Hexagonal ScCu2Al3 from first principles

The starting structure is a calculated one from the Alexandria database (agm002248807).

We optimised the atoms and lattice with plane-wave r2SCAN in our DFT code, keeping the symmetry. For comparison we relaxed it with PBEsol (our DFT code), the machine-learned potential PET-OMat-S and the hybrid HSE06 (our DFT code).

Computing times, on virtual CPUs of a shared AMD EPYC server
Method | k-points | One run
r2SCAN (our DFT code) | 8×8×10 | 33 s on 1 CPU
r2SCAN (VASP) | 8×8×10 | not given
PBEsol (our DFT code) | 8×8×10 | 13 s on 1 CPU
v2-sregTM (VASP) | 8×8×10 | not given
r2SCAN+SOC (our DFT code) | 8×8×10 | 62 s on 1 CPU
HSE06 (our DFT code) | 8×8×10 | 43 s on 6 CPUs
PET-OMat-S | n/a | under 1 s on 1 CPU
One run is the wall time to compute the 6-atom cell from scratch, at fixed geometry with those k-points, plus any analysis of its bands, orbitals and charges, which differs between methods.

HSE06 tends to make a metal's bands too wide and its moments too large, so a GGA is often nearer to measurement. The density of states is a broadened average over interpolated bands, and can be 20% or more from the value at the Fermi level itself.

data_ScCu2Al3
_symmetry_space_group_name_H-M 'P6/mmm'
_symmetry_Int_Tables_number 191
_cell_length_a 5.202
_cell_length_b 5.202
_cell_length_c 3.988
_cell_angle_alpha 90
_cell_angle_beta 90
_cell_angle_gamma 120
loop_
_atom_site_label
_atom_site_fract_x
_atom_site_fract_y
_atom_site_fract_z
Al1 0 0.5 0.5
Sc1 0 0 0
Cu1 0.3333 0.6667 0

Property | r2SCAN | PBEsol | PET-OMat-S | HSE06
Formation energy (eV/atom) | −0.386 | −0.344 | −0.335 | −0.369
Bulk modulus (GPa) | n/a | 110 | 98 | 105
Density of states within 0.4 eV of E_F (states/eV per atom) | 0.28 | 0.31 | n/a | 0.23
Shear modulus (GPa) | n/a | 78 | 67 | 79

At 0 K, PBEsol finds no imaginary vibration at the zone centre, though PET-OMat-S finds a vibration that is very soft or unstable.